Relaxed structures: Si2CGe

Biaxial strain was applied to Si2CGe in the (0001) plane. Positive strain is tensile. Indices refer to the conventional cell of the ordered crystal (P3m1). The atoms and the rest of the lattice relaxed, so that the only stress is the imposed one.

Si2CGe (P3m1), relaxed in PBE (Quantum ESPRESSO):
{"group": "P3m1", "cell": {"a": 3.472, "c": 17.788}, "sites": [["C", "1a", 0, 0, 0.6909], ["C", "1c", "2/3", "1/3", 0.2176], ["C", "1c", "2/3", "1/3", 0.5526], ["Ge", "1a", 0, 0, 0.0532], ["Ge", "1a", 0, 0, 0.3879], ["Ge", "1c", "2/3", "1/3", 0.8597], ["Si", "1a", 0, 0, 0.1882], ["Si", "1a", 0, 0, 0.5232], ["Si", "1a", 0, 0, 0.7984], ["Si", "1c", "2/3", "1/3", 0.3255], ["Si", "1c", "2/3", "1/3", 0.6601], ["Si", "1c", "2/3", "1/3", 0.9926]]}

Si2CGe (P3m1), -3% biaxial strain in the (0001) plane, relaxed in PBE (Quantum ESPRESSO):
{"group": "P3m1", "cell": {"a": 3.368, "c": 18.118}, "sites": [["C", "1a", 0, 0, 0.6893], ["C", "1c", "2/3", "1/3", 0.2193], ["C", "1c", "2/3", "1/3", 0.5527], ["Ge", "1a", 0, 0, 0.0572], ["Ge", "1a", 0, 0, 0.3901], ["Ge", "1c", "2/3", "1/3", 0.8606], ["Si", "1a", 0, 0, 0.1899], ["Si", "1a", 0, 0, 0.5224], ["Si", "1a", 0, 0, 0.7946], ["Si", "1c", "2/3", "1/3", 0.3252], ["Si", "1c", "2/3", "1/3", 0.6584], ["Si", "1c", "2/3", "1/3", 0.9903]]}

Si2CGe (P3m1), -1.5% biaxial strain in the (0001) plane, relaxed in PBE (Quantum ESPRESSO):
{"group": "P3m1", "cell": {"a": 3.42, "c": 17.887}, "sites": [["C", "1a", 0, 0, 0.6907], ["C", "1c", "2/3", "1/3", 0.2178], ["C", "1c", "2/3", "1/3", 0.5528], ["Ge", "1a", 0, 0, 0.0543], ["Ge", "1a", 0, 0, 0.3887], ["Ge", "1c", "2/3", "1/3", 0.86], ["Si", "1a", 0, 0, 0.1883], ["Si", "1a", 0, 0, 0.5231], ["Si", "1a", 0, 0, 0.7975], ["Si", "1c", "2/3", "1/3", 0.3251], ["Si", "1c", "2/3", "1/3", 0.6599], ["Si", "1c", "2/3", "1/3", 0.9919]]}

Si2CGe (P3m1), +1.5% biaxial strain in the (0001) plane, relaxed in PBE (Quantum ESPRESSO):
{"group": "P3m1", "cell": {"a": 3.524, "c": 17.697}, "sites": [["C", "1a", 0, 0, 0.6913], ["C", "1c", "2/3", "1/3", 0.2175], ["C", "1c", "2/3", "1/3", 0.5526], ["Ge", "1a", 0, 0, 0.0519], ["Ge", "1a", 0, 0, 0.3871], ["Ge", "1c", "2/3", "1/3", 0.8594], ["Si", "1a", 0, 0, 0.1878], ["Si", "1a", 0, 0, 0.5231], ["Si", "1a", 0, 0, 0.7995], ["Si", "1c", "2/3", "1/3", 0.3261], ["Si", "1c", "2/3", "1/3", 0.6604], ["Si", "1c", "2/3", "1/3", 0.9932]]}

Si2CGe (P3m1), +3% biaxial strain in the (0001) plane, relaxed in PBE (Quantum ESPRESSO):
{"group": "P3m1", "cell": {"a": 3.576, "c": 17.618}, "sites": [["C", "1a", 0, 0, 0.6916], ["C", "1c", "2/3", "1/3", 0.2176], ["C", "1c", "2/3", "1/3", 0.5524], ["Ge", "1a", 0, 0, 0.051], ["Ge", "1a", 0, 0, 0.3861], ["Ge", "1c", "2/3", "1/3", 0.8592], ["Si", "1a", 0, 0, 0.1876], ["Si", "1a", 0, 0, 0.5228], ["Si", "1a", 0, 0, 0.8003], ["Si", "1c", "2/3", "1/3", 0.3269], ["Si", "1c", "2/3", "1/3", 0.6605], ["Si", "1c", "2/3", "1/3", 0.994]]}

Si2CGe (P3m1), +3% biaxial strain in the (0001) plane, other dimensions held, relaxed in PBE (Quantum ESPRESSO):
{"group": "P3m1", "cell": {"a": 3.576, "c": 17.787}, "sites": [["C", "1a", 0, 0, 0.6919], ["C", "1c", "2/3", "1/3", 0.218], ["C", "1c", "2/3", "1/3", 0.5528], ["Ge", "1a", 0, 0, 0.0511], ["Ge", "1a", 0, 0, 0.3861], ["Ge", "1c", "2/3", "1/3", 0.8591], ["Si", "1a", 0, 0, 0.1875], ["Si", "1a", 0, 0, 0.5227], ["Si", "1a", 0, 0, 0.8001], ["Si", "1c", "2/3", "1/3", 0.3267], ["Si", "1c", "2/3", "1/3", 0.6604], ["Si", "1c", "2/3", "1/3", 0.9937]]}
